Relaxed structures: Si4GeC3

One point defect at a time was put into Si4GeC3: C-on-Ge antisite; Ge-on-Si antisite. The perfect cell has 32 atoms. Its lattice was held, and the atoms relaxed.

A neutral C-on-Ge antisite in Si4GeC3 (P-43m), 32-atom cell, relaxed in PBEsol (GPAW):
{"group": "I-43m", "cell": {"a": 9.329}, "sites": [["C", "2a", 0, 0, 0], ["C", "24g", 0.0008, 0.2441, 0.7559], ["Ge", "6b", 0, 0, 0.5], ["Si", "8c", 0.1192, 0.1192, 0.1192], ["Si", "24g", 0.137, 0.3608, 0.3608]]}

A neutral Ge-on-Si antisite in Si4GeC3 (P-43m), 32-atom cell, relaxed in PBEsol (GPAW):
{"group": "R3m", "cell": {"a": 13.193, "c": 8.079}, "sites": [["C", "9b", 0.0869, 0.1739, 0.1643], ["C", "9b", 0.1664, 0.0832, 0.8341], ["C", "18c", 0.0007, 0.2502, 0.4999], ["Ge", "3a", 0, 0, 0.2285], ["Ge", "3a", 0, 0, 0.5067], ["Ge", "9b", 0.1672, 0.3344, 0.8325], ["Si", "9b", 0.0762, 0.1524, 0.9241], ["Si", "9b", 0.1667, 0.3334, 0.5595], ["Si", "9b", 0.1832, 0.0916, 0.5916], ["Si", "18c", 0.0159, 0.2594, 0.2578]]}
